LaYSiSe (R3m)

This crystal was built from LaYGeSe (R3m) by replacing Ge by Si.

Method
The geometry is from r2SCAN (our DFT code, 500 eV cutoff) under symmetry constraints. Values from PBEsol (our DFT code) follow a separate relaxation.

Computing times, on virtual CPUs of a shared AMD EPYC server
Method | k-points | One run
r2SCAN (our DFT code) | 11×11×11 | 51 s on 1 CPU
PBEsol (our DFT code) | 11×11×11 | 46 s on 1 CPU
LAK (VASP) | 11×11×11 | not given
OFR2 (VASP) | 11×11×11 | not given
HISS (our DFT code) | 9×9×9 | 46 s on 8 CPUs
HSE06 (our DFT code) | 9×9×9 | 48 s on 8 CPUs
One run is the wall time to compute the 4-atom cell from scratch, at fixed geometry with those k-points, plus any analysis of its bands, orbitals and charges, which differs between methods.

The plasma energy is the unscreened one, from the bands' slopes on the Fermi surface, which was sampled on a fine grid of its own, and not on the k-mesh. It is not the plasmon's energy, which is shifted by transitions between bands. Among metals that have been measured, Drude fits to optical data mostly come within 10% of such values for simple and noble metals. They are up to about 40% lower for transition metals and their compounds, and lower still for strongly correlated ones. The mean over directions is a root mean square. The product ρλ of resistivity and mean free path follows from the Fermi surface alone, which was sampled on a fine grid of its own, and not on the k-mesh. It assumes one mean free path λ for all electrons, and gives neither ρ nor λ by itself. The smaller it is, the less resistivity a thin film's or wire's surfaces add. As a guide to real films it is rough: among metals that have been measured, fits to resistivity against thickness match it for some, and are larger for most, at times tenfold. The mean over directions is a harmonic one.

Structure
The crystal is trigonal, R3m (No. 160, hexagonal axes), with a = 4.248 Å, c = 21.044 Å. Its sites are Si 3a (0, 0, 0.7500); Se 3a (0, 0, 0.2409); Y 3a (0, 0, 0.4920); La 3a (0, 0, 0.0011).

Properties
Method | Formation energy (eV/atom) | Volume per atom (Å³) | Drude plasma energy (mean over directions), in eV | Resistivity times mean free path, ρλ (mean over directions), in 10⁻¹⁶ Ω m²
r2SCAN | −1.527 | 27.40 | 1.62 | 84.4
PBEsol | −1.338 | 26.02 | 1.99 | 50.1

It has no band gap in r2SCAN, and the states at the Fermi level are mainly Si p, Y d and La d. It has none in HISS or HSE06 either.

Stability
At 0 K, r2SCAN finds no imaginary vibration in a supercell of 256 atoms.